Relaxed structures: ZrNiSi

Films of ZrNiSi with (001) faces were cut to different thicknesses. Each has the bulk's composition, and bare surfaces. Indices refer to the conventional cell of the ordered crystal (P4/nmm). The in-plane lattice was held at the bulk's, and all atoms relaxed.

The (001) surface of ZrNiSi (P4/nmm), 6.3 Å film, relaxed in r2SCAN:
6
Lattice="3.7674 0 0 0 3.7674 0 0 0 17.2276" pbc="T T F"
Zr 0 1.884 6.672
Si 1.884 0 7.137
Ni 0 0 8.614
Ni 1.884 1.884 8.614
Si 0 1.884 10.091
Zr 1.884 0 10.556

The (001) surface of ZrNiSi (P4/nmm), 6.3 Å film, relaxed in PBEsol:
6
Lattice="3.7431 0 0 0 3.7431 0 0 0 17.2276" pbc="T T F"
Zr 0 1.872 6.67
Si 1.872 0 7.133
Ni 0 0 8.614
Ni 1.872 1.872 8.614
Si 0 1.872 10.094
Zr 1.872 0 10.558

The (001) surface of ZrNiSi (P4/nmm), 6.3 Å film, relaxed in r2SCAN+rVV10:
6
Lattice="3.7581 0 0 0 3.7581 0 0 0 17.2276" pbc="T T F"
Zr 0 1.879 6.666
Si 1.879 0 7.142
Ni 0 0 8.614
Ni 1.879 1.879 8.614
Si 0 1.879 10.086
Zr 1.879 0 10.561

The (001) surface of ZrNiSi (P4/nmm), 12.7 Å film, relaxed in r2SCAN:
12
Lattice="3.7674 0 0 0 3.7674 0 0 0 23.5746" pbc="T T F"
Zr 0 1.884 6.671
Si 1.884 0 7.162
Ni 0 0 8.6
Ni 1.884 1.884 8.6
Si 0 1.884 10.047
Zr 1.884 0 10.708
Zr 0 1.884 12.867
Si 1.884 0 13.527
Ni 0 0 14.975
Ni 1.884 1.884 14.975
Si 0 1.884 16.413
Zr 1.884 0 16.903

The (001) surface of ZrNiSi (P4/nmm), 12.7 Å film, relaxed in PBEsol:
12
Lattice="3.7431 0 0 0 3.7431 0 0 0 23.5746" pbc="T T F"
Zr 0 1.872 6.682
Si 1.872 0 7.171
Ni 0 0 8.614
Ni 1.872 1.872 8.614
Si 0 1.872 10.066
Zr 1.872 0 10.723
Zr 0 1.872 12.851
Si 1.872 0 13.509
Ni 0 0 14.96
Ni 1.872 1.872 14.96
Si 0 1.872 16.404
Zr 1.872 0 16.892

The (001) surface of ZrNiSi (P4/nmm), 12.7 Å film, relaxed in r2SCAN+rVV10:
12
Lattice="3.7581 0 0 0 3.7581 0 0 0 23.5746" pbc="T T F"
Zr 0 1.879 6.672
Si 1.879 0 7.17
Ni 0 0 8.605
Ni 1.879 1.879 8.605
Si 0 1.879 10.05
Zr 1.879 0 10.713
Zr 0 1.879 12.861
Si 1.879 0 13.525
Ni 0 0 14.969
Ni 1.879 1.879 14.969
Si 0 1.879 16.405
Zr 1.879 0 16.902

The (001) surface of ZrNiSi (P4/nmm), 19.0 Å film, relaxed in r2SCAN:
18
Lattice="3.7674 0 0 0 3.7674 0 0 0 29.9216" pbc="T T F"
Zr 0 1.884 6.656
Si 1.884 0 7.15
Ni 0 0 8.587
Ni 1.884 1.884 8.587
Si 0 1.884 10.03
Zr 1.884 0 10.702
Zr 0 1.884 12.852
Si 1.884 0 13.528
Ni 0 0 14.961
Ni 1.884 1.884 14.961
Si 0 1.884 16.394
Zr 1.884 0 17.07
Zr 0 1.884 19.22
Si 1.884 0 19.892
Ni 0 0 21.335
Ni 1.884 1.884 21.335
Si 0 1.884 22.772
Zr 1.884 0 23.265

The (001) surface of ZrNiSi (P4/nmm), 19.0 Å film, relaxed in PBEsol:
18
Lattice="3.7431 0 0 0 3.7431 0 0 0 29.9216" pbc="T T F"
Zr 0 1.872 6.685
Si 1.872 0 7.175
Ni 0 0 8.618
Ni 1.872 1.872 8.618
Si 0 1.872 10.066
Zr 1.872 0 10.732
Zr 0 1.872 12.853
Si 1.872 0 13.525
Ni 0 0 14.961
Ni 1.872 1.872 14.961
Si 0 1.872 16.396
Zr 1.872 0 17.068
Zr 0 1.872 19.189
Si 1.872 0 19.856
Ni 0 0 21.304
Ni 1.872 1.872 21.304
Si 0 1.872 22.747
Zr 1.872 0 23.237

The (001) surface of ZrNiSi (P4/nmm), 19.0 Å film, relaxed in r2SCAN+rVV10:
18
Lattice="3.7581 0 0 0 3.7581 0 0 0 29.9216" pbc="T T F"
Zr 0 1.879 6.664
Si 1.879 0 7.164
Ni 0 0 8.598
Ni 1.879 1.879 8.598
Si 0 1.879 10.039
Zr 1.879 0 10.713
Zr 0 1.879 12.852
Si 1.879 0 13.53
Ni 0 0 14.961
Ni 1.879 1.879 14.961
Si 0 1.879 16.392
Zr 1.879 0 17.069
Zr 0 1.879 19.209
Si 1.879 0 19.883
Ni 0 0 21.323
Ni 1.879 1.879 21.323
Si 0 1.879 22.758
Zr 1.879 0 23.258
